Relaxed structures: CdHgS2

Films of CdHgS2 with (10-10) faces were cut to different thicknesses. Each has the bulk's composition, and bare surfaces. Indices refer to the conventional cell of the ordered crystal (R-3m). The in-plane lattice was held at the bulk's, and all atoms relaxed.

CdHgS2 (R-3m), relaxed in SG4 (VASP):
{"group": "R-3m", "cell": {"a": 4.094, "c": 21.559}, "sites": [["Cd", "3b", 0, 0, 0.5], ["Hg", "3a", 0, 0, 0], ["S", "6c", 0, 0, 0.1074]]}

CdHgS2 (R-3m), relaxed in r2SCAN+D3(BJ) (our DFT code):
{"group": "R-3m", "cell": {"a": 4.065, "c": 21.788}, "sites": [["Cd", "3b", 0, 0, 0.5], ["Hg", "3a", 0, 0, 0], ["S", "6c", 0, 0, 0.106]]}

The (10-10) surface of CdHgS2 (R-3m), 4.7 Å film, relaxed in r2SCAN (our DFT code):
16
Lattice="4.1067 0 0 0 21.7935 0 0 0 16.537" pbc="T T F"
S 2.053 9.063 5.756
Hg 2.053 6.894 6.513
Cd 2.053 17.972 6.804
S 0 12.05 6.873
S 2.053 4.649 7.093
Hg 0 14.266 7.353
S 0 16.672 7.678
Cd 2.053 10.438 7.881
Cd 0 4.091 8.656
S 2.053 19.651 8.859
Hg 2.053 0.263 9.184
S 0 9.88 9.444
S 2.053 2.479 9.664
Cd 0 18.351 9.733
Hg 0 7.635 10.024
S 0 5.466 10.781

The (10-10) surface of CdHgS2 (R-3m), 4.7 Å film, relaxed in PBEsol (our DFT code):
16
Lattice="4.0838 0 0 0 21.5349 0 0 0 16.537" pbc="T T F"
S 2.042 8.993 5.767
Hg 2.042 6.825 6.498
Cd 2.042 17.756 6.835
S 0 11.847 6.906
S 2.042 4.588 7.074
Hg 0 14.068 7.354
S 0 16.459 7.668
Cd 2.042 10.288 7.917
Cd 0 4.069 8.62
S 2.042 19.433 8.869
Hg 2.042 0.289 9.183
S 0 9.769 9.463
S 2.042 2.509 9.631
Cd 0 18.136 9.702
Hg 0 7.532 10.039
S 0 5.363 10.77

The (10-10) surface of CdHgS2 (R-3m), 4.7 Å film, relaxed in SG4 (VASP):
16
Lattice="4.0943 0 0 0 21.5591 0 0 0 16.537" pbc="T T F"
S 2.047 8.979 5.73
Hg 2.047 6.81 6.485
Cd 2.047 17.776 6.843
S 0 11.842 6.85
S 2.047 4.573 7.092
Hg 0 14.064 7.327
S 0 16.466 7.663
Cd 2.047 10.282 7.882
Cd 0 4.091 8.655
S 2.047 19.466 8.874
Hg 2.047 0.308 9.21
S 0 9.8 9.445
S 2.047 2.53 9.687
Cd 0 18.155 9.694
Hg 0 7.562 10.052
S 0 5.393 10.807

The (10-10) surface of CdHgS2 (R-3m), 4.7 Å film, relaxed in r2SCAN+D3(BJ) (our DFT code):
16
Lattice="4.0634 0 0 0 21.8012 0 0 0 16.537" pbc="T T F"
S 2.032 9.061 5.763
Hg 2.032 6.894 6.522
Cd 2.032 17.974 6.793
S 0 12.056 6.864
S 2.032 4.647 7.082
Hg 0 14.266 7.371
S 0 16.667 7.707
Cd 2.032 10.448 7.88
Cd 0 4.087 8.657
S 2.032 19.669 8.83
Hg 2.032 0.268 9.166
S 0 9.887 9.455
S 2.032 2.478 9.673
Cd 0 18.362 9.744
Hg 0 7.64 10.015
S 0 5.473 10.774

The (10-10) surface of CdHgS2 (R-3m), 5.9 Å film, relaxed in r2SCAN (our DFT code):
20
Lattice="4.1067 0 0 0 21.7935 0 0 0 17.7159" pbc="T T F"
S 2.053 3.295 4.134
Hg 2.053 5.625 4.468
S 2.053 7.926 4.722
Cd 0 2.94 5.645
Hg 0 8.275 6.296
S 2.053 1.52 7.097
S 0 5.015 7.373
Cd 2.053 3.908 8.03
S 0 9.297 8.427
Hg 2.053 0 8.858
Cd 2.053 10.897 8.858
S 0 12.497 9.289
Cd 2.053 17.885 9.686
S 0 16.778 10.343
S 2.053 20.274 10.619
Hg 0 13.518 11.42
Cd 0 18.853 12.071
S 2.053 13.867 12.994
Hg 2.053 16.169 13.248
S 2.053 18.498 13.582

The (10-10) surface of CdHgS2 (R-3m), 5.9 Å film, relaxed in PBEsol (our DFT code):
20
Lattice="4.0838 0 0 0 21.5349 0 0 0 17.7159" pbc="T T F"
S 2.042 3.215 4.169
Hg 2.042 5.533 4.52
S 2.042 7.823 4.783
Cd 0 2.897 5.673
Hg 0 8.143 6.332
S 2.042 1.492 7.079
S 0 4.989 7.364
Cd 2.042 3.865 7.987
S 0 9.192 8.442
Hg 2.042 0 8.858
Cd 2.042 10.767 8.858
S 0 12.343 9.274
Cd 2.042 17.67 9.729
S 0 16.546 10.352
S 2.042 20.043 10.637
Hg 0 13.392 11.383
Cd 0 18.638 12.043
S 2.042 13.711 12.933
Hg 2.042 16.002 13.196
S 2.042 18.319 13.547

The (10-10) surface of CdHgS2 (R-3m), 5.9 Å film, relaxed in SG4 (VASP):
20
Lattice="4.0943 0 0 0 21.5591 0 0 0 17.7159" pbc="T T F"
S 2.047 3.216 4.147
Hg 2.047 5.539 4.518
S 2.047 7.841 4.752
Cd 0 2.895 5.65
Hg 0 8.176 6.3
S 2.047 1.443 7.028
S 0 4.971 7.359
Cd 2.047 3.817 7.936
S 0 9.207 8.425
Hg 2.047 0 8.858
Cd 2.047 10.78 8.858
S 0 12.352 9.291
Cd 2.047 17.742 9.78
S 0 16.589 10.357
S 2.047 20.116 10.688
Hg 0 13.383 11.416
Cd 0 18.664 12.066
S 2.047 13.718 12.964
Hg 2.047 16.02 13.198
S 2.047 18.343 13.569

The (10-10) surface of CdHgS2 (R-3m), 5.9 Å film, relaxed in r2SCAN+D3(BJ) (our DFT code):
20
Lattice="4.0634 0 0 0 21.8012 0 0 0 17.7159" pbc="T T F"
S 2.032 3.357 4.182
Hg 2.032 5.679 4.552
S 2.032 7.974 4.848
Cd 0 2.994 5.706
Hg 0 8.269 6.451
S 2.032 1.574 7.149
S 0 5.07 7.441
Cd 2.032 3.946 8.118
S 0 9.233 8.605
Hg 2.032 0 8.858
Cd 2.032 10.901 8.858
S 0 12.569 9.11
Cd 2.032 17.855 9.598
S 0 16.731 10.275
S 2.032 20.227 10.567
Hg 0 13.533 11.264
Cd 0 18.807 12.01
S 2.032 13.827 12.868
Hg 2.032 16.122 13.164
S 2.032 18.444 13.534

The (10-10) surface of CdHgS2 (R-3m), 7.1 Å film, relaxed in r2SCAN (our DFT code):
24
Lattice="4.1067 0 0 0 21.7935 0 0 0 18.8949" pbc="T T F"
S 2.053 9.485 5.471
Hg 2.053 7.276 6.116
S 2.053 4.974 6.547
S 0 16.801 6.892
Hg 0 14.56 7.57
Cd 2.053 10.412 7.697
Cd 0 4.193 7.878
S 0 12.317 8.147
Cd 2.053 17.457 8.23
S 2.053 2.337 8.514
Hg 2.053 0.075 8.98
S 0 9.445 9.296
S 2.053 19.613 9.599
Hg 0 7.19 9.915
S 0 4.928 10.381
Cd 0 11.601 10.665
S 2.053 16.741 10.747
Cd 2.053 3.071 11.017
Cd 0 18.646 11.198
Hg 2.053 14.498 11.325
S 2.053 12.257 12.003
S 0 2.29 12.348
Hg 0 21.781 12.779
S 0 19.573 13.424

The (10-10) surface of CdHgS2 (R-3m), 7.1 Å film, relaxed in PBEsol (our DFT code):
24
Lattice="4.0838 0 0 0 21.5349 0 0 0 18.8949" pbc="T T F"
S 2.042 9.355 5.492
Hg 2.042 7.152 6.121
S 2.042 4.858 6.537
S 0 16.598 6.909
Hg 0 14.363 7.568
Cd 2.042 10.247 7.72
Cd 0 4.156 7.892
S 0 12.125 8.132
Cd 2.042 17.209 8.252
S 2.042 2.331 8.518
Hg 2.042 0.074 8.973
S 0 9.349 9.3
S 2.042 19.364 9.595
Hg 0 7.105 9.922
S 0 4.848 10.377
Cd 0 11.504 10.643
S 2.042 16.588 10.763
Cd 2.042 3.022 11.003
Cd 0 18.467 11.175
Hg 2.042 14.35 11.327
S 2.042 12.115 11.986
S 0 2.32 12.358
Hg 0 0.026 12.774
S 0 19.358 13.402

The (10-10) surface of CdHgS2 (R-3m), 7.1 Å film, relaxed in SG4 (VASP):
24
Lattice="4.0943 0 0 0 21.5591 0 0 0 18.8949" pbc="T T F"
S 2.047 9.382 5.491
Hg 2.047 7.172 6.124
S 2.047 4.869 6.539
S 0 16.621 6.876
Hg 0 14.386 7.564
Cd 2.047 10.267 7.728
Cd 0 4.178 7.904
S 0 12.145 8.152
Cd 2.047 17.226 8.229
S 2.047 2.336 8.499
Hg 2.047 0.072 8.961
S 0 9.367 9.308
S 2.047 19.378 9.587
Hg 0 7.115 9.934
S 0 4.851 10.396
Cd 0 11.519 10.666
S 2.047 16.6 10.743
Cd 2.047 3.009 10.991
Cd 0 18.479 11.167
Hg 2.047 14.36 11.331
S 2.047 12.125 12.019
S 0 2.317 12.356
Hg 0 0.014 12.771
S 0 19.364 13.404

The (10-10) surface of CdHgS2 (R-3m), 7.1 Å film, relaxed in r2SCAN+D3(BJ) (our DFT code):
24
Lattice="4.0634 0 0 0 21.8012 0 0 0 18.8949" pbc="T T F"
S 2.032 9.514 5.503
Hg 2.032 7.31 6.158
S 2.032 5.006 6.569
S 0 16.792 6.854
Hg 0 14.571 7.588
Cd 2.032 10.442 7.724
Cd 0 4.202 7.899
S 0 12.336 8.194
Cd 2.032 17.478 8.196
S 2.032 2.335 8.495
Hg 2.032 0.075 8.968
S 0 9.45 9.32
S 2.032 19.619 9.575
Hg 0 7.192 9.927
S 0 4.932 10.4
Cd 0 11.59 10.699
S 2.032 16.732 10.701
Cd 2.032 3.065 10.996
Cd 0 18.626 11.171
Hg 2.032 14.497 11.307
S 2.032 12.276 12.041
S 0 2.261 12.326
Hg 0 21.758 12.737
S 0 19.554 13.392
